Relaxed structures: Zr2AgAl

Films of Zr2AgAl with (100) faces were cut to different thicknesses. Each has the bulk's composition, and bare surfaces. Indices refer to the conventional cell of the ordered crystal (I4/mmm). On the tetragonal axes of the simpler crystal in which Al and Ag aren't told apart, (100) is of the type {110}. The in-plane lattice was held at the bulk's, and all atoms relaxed.

Zr2AgAl (I4/mmm), relaxed in PBEsol (VASP):
{"group": "I4/mmm", "cell": {"a": 4.277, "c": 8.289}, "sites": [["Ag", "2a", 0, 0, 0], ["Al", "2b", 0, 0, 0.5], ["Zr", "4d", 0, 0.5, 0.25]]}

The (100) surface of Zr2AgAl (I4/mmm), 4.3 Å film, relaxed in r2SCAN (VASP):
8
Lattice="4.379 0 0 0 8.1631 0 0 0 15.1387" pbc="T T F"
Zr 0 2.12 6.474
Zr 0 6.043 6.474
Al 2.189 0 6.614
Ag 2.189 4.082 6.697
Ag 0 0 8.442
Al 0 4.082 8.524
Zr 2.189 1.961 8.665
Zr 2.189 6.202 8.665

The (100) surface of Zr2AgAl (I4/mmm), 4.3 Å film, relaxed in PBEsol (VASP):
8
Lattice="4.2769 0 0 0 8.2892 0 0 0 15.1387" pbc="T T F"
Zr 0 2.175 6.505
Zr 0 6.114 6.505
Al 2.138 0 6.61
Ag 2.138 4.145 6.754
Ag 0 0 8.384
Al 0 4.145 8.528
Zr 2.138 1.97 8.633
Zr 2.138 6.32 8.633

The (100) surface of Zr2AgAl (I4/mmm), 6.4 Å film, relaxed in r2SCAN (VASP):
12
Lattice="4.379 0 0 0 8.1631 0 0 0 17.2773" pbc="T T F"
Al 2.189 0 6.545
Zr 0 2.045 6.488
Zr 0 6.118 6.488
Ag 2.189 4.082 6.582
Ag 0 0 8.639
Zr 2.189 2.036 8.639
Al 0 4.082 8.639
Zr 2.189 6.127 8.639
Al 2.189 0 10.732
Ag 2.189 4.082 10.696
Zr 0 2.045 10.789
Zr 0 6.118 10.789

The (100) surface of Zr2AgAl (I4/mmm), 6.4 Å film, relaxed in PBEsol (VASP):
12
Lattice="4.2769 0 0 0 8.2892 0 0 0 17.2773" pbc="T T F"
Zr 0 2.088 6.527
Zr 0 6.201 6.527
Al 2.138 0 6.599
Ag 2.138 4.145 6.651
Ag 0 0 8.639
Zr 2.138 2.064 8.639
Al 0 4.145 8.639
Zr 2.138 6.225 8.639
Ag 2.138 4.145 10.626
Al 2.138 0 10.678
Zr 0 2.088 10.75
Zr 0 6.201 10.75

The (100) surface of Zr2AgAl (I4/mmm), 8.6 Å film, relaxed in r2SCAN (VASP):
16
Lattice="4.379 0 0 0 8.1631 0 0 0 19.416" pbc="T T F"
Zr 0 2.072 6.438
Zr 0 6.091 6.438
Al 2.189 0 6.543
Ag 2.189 4.082 6.606
Ag 0 0 8.544
Zr 2.189 2.048 8.65
Al 0 4.082 8.573
Zr 2.189 6.115 8.65
Al 2.189 0 10.843
Zr 0 2.033 10.766
Zr 0 6.13 10.766
Ag 2.189 4.082 10.872
Ag 0 0 12.81
Al 0 4.082 12.873
Zr 2.189 2.01 12.978
Zr 2.189 6.153 12.978

The (100) surface of Zr2AgAl (I4/mmm), 8.6 Å film, relaxed in PBEsol (VASP):
16
Lattice="4.2769 0 0 0 8.2892 0 0 0 19.416" pbc="T T F"
Zr 0 2.121 6.507
Zr 0 6.168 6.507
Al 2.138 0 6.632
Ag 2.138 4.145 6.654
Ag 0 0 8.568
Al 0 4.145 8.621
Zr 2.138 2.091 8.665
Zr 2.138 6.198 8.665
Al 2.138 0 10.795
Zr 0 2.054 10.751
Ag 2.138 4.145 10.848
Zr 0 6.235 10.751
Ag 0 0 12.762
Al 0 4.145 12.784
Zr 2.138 2.023 12.909
Zr 2.138 6.266 12.909
